Relaxed structures: Zn4SSeTe2

In Zn4SSeTe2, every Zn atom was replaced by Mg, Cu, Cd or Hg. Each began in the structure of Zn4SSeTe2, and the atoms and the lattice relaxed within its symmetry.

Mg4SSeTe2 (P3m1), relaxed in PBE (VASP):
{"group": "P3m1", "cell": {"a": 4.366, "c": 14.263}, "sites": [["Mg", "1a", 0, 0, 0.0269], ["Mg", "1a", 0, 0, 0.4776], ["Mg", "1b", "1/3", "2/3", 0.244], ["Mg", "1c", "2/3", "1/3", 0.7522], ["S", "1a", 0, 0, 0.1995], ["Se", "1b", "1/3", "2/3", 0.4252], ["Te", "1a", 0, 0, 0.6752], ["Te", "1c", "2/3", "1/3", 0.9494]]}

Cd4SSeTe2 (P3m1), relaxed in PBE (VASP):
{"group": "P3m1", "cell": {"a": 4.49, "c": 14.683}, "sites": [["Cd", "1a", 0, 0, 0.0223], ["Cd", "1a", 0, 0, 0.4827], ["Cd", "1b", "1/3", "2/3", 0.2433], ["Cd", "1c", "2/3", "1/3", 0.7529], ["S", "1a", 0, 0, 0.1971], ["Se", "1b", "1/3", "2/3", 0.4267], ["Te", "1a", 0, 0, 0.6779], ["Te", "1c", "2/3", "1/3", 0.9471]]}

Hg4SSeTe2 (P3m1), relaxed in PBE (VASP):
{"group": "P3m1", "cell": {"a": 4.524, "c": 14.805}, "sites": [["Hg", "1a", 0, 0, 0.0211], ["Hg", "1a", 0, 0, 0.4847], ["Hg", "1b", "1/3", "2/3", 0.2427], ["Hg", "1c", "2/3", "1/3", 0.7537], ["S", "1a", 0, 0, 0.1956], ["Se", "1b", "1/3", "2/3", 0.4269], ["Te", "1a", 0, 0, 0.6789], ["Te", "1c", "2/3", "1/3", 0.9464]]}
